Orthorhombic Mo4AlSi3Ge4 from first principles

This crystal was modelled from WGe2 (I4/mmm) by replacing 50% of the Ge by Al in an ordered pattern, then replacing W by Mo, then replacing 75% of the Al by Si in an ordered pattern.

Our DFT code relaxed the cell in r2SCAN, with our DFT code's soft PAW datasets, plane waves to 500 eV, Gaussian smearing of 0.1 eV. A copy was also relaxed with PBEsol (our DFT code) and the machine-learned potential PET-MAD-S 1.6.

Computing times, on virtual CPUs of a shared AMD EPYC server
Method | k-points | One run
r2SCAN (our DFT code) | 8×8×8 | 3.1 min on 1 CPU
r2SCAN (GPAW) | 8×8×8 | not given
PBEsol (our DFT code) | 8×8×8 | 1.9 min on 1 CPU
r2SCAN+rVV10 (our DFT code) | 8×8×8 | 2.2 min on 1 CPU
HSE06 (our DFT code) | 8×8×8 | 2 min on 16 CPUs
PET-MAD-S 1.6 | n/a | under 1 s on 1 CPU
One run is the wall time to compute the 12-atom cell from scratch, at fixed geometry with those k-points, plus any analysis of its bands, orbitals and charges, which differs between methods.

The density of states is a broadened average over interpolated bands, and can be 20% or more from the value at the Fermi level itself.

data_Mo4AlSi3Ge4
_symmetry_space_group_name_H-M 'Imm2'
_symmetry_Int_Tables_number 44
_cell_length_a 4.611
_cell_length_b 9.225
_cell_length_c 8.104
_cell_angle_alpha 90
_cell_angle_beta 90
_cell_angle_gamma 90
loop_
_atom_site_label
_atom_site_fract_x
_atom_site_fract_y
_atom_site_fract_z
Ge1 0 0.5 0.161
Ge2 0 0.2507 0.6658
Ge3 0 0 0.1645
Si1 0 0.2468 0.3395
Al1 0.5 0 0.3328
Si2 0 0 0.8369
Mo1 0 0.2459 0.9993
Mo2 0 0.5 0.4918
Mo3 0 0 0.5037

Property | r2SCAN | PBEsol | PET-MAD-S 1.6
Formation energy (eV/atom) | −0.254 | −0.378 | −0.259
Volume per atom (Å³) | 14.36 | 14.22 | 14.28
Bulk modulus (GPa) | n/a | n/a | 173
Density of states within 0.4 eV of E_F (states/eV per atom) | 0.29 | 0.30 | n/a

It has no band gap in r2SCAN, and the states at the Fermi level are mainly Mo d. It has none in HSE06 either.

At 0 K, PET-MAD-S 1.6 finds no imaginary vibration in a supercell of 24 atoms. Its r2SCAN energy of mixing from MoAlGe and MoSiGe in the I4mm structure is −18 meV/atom.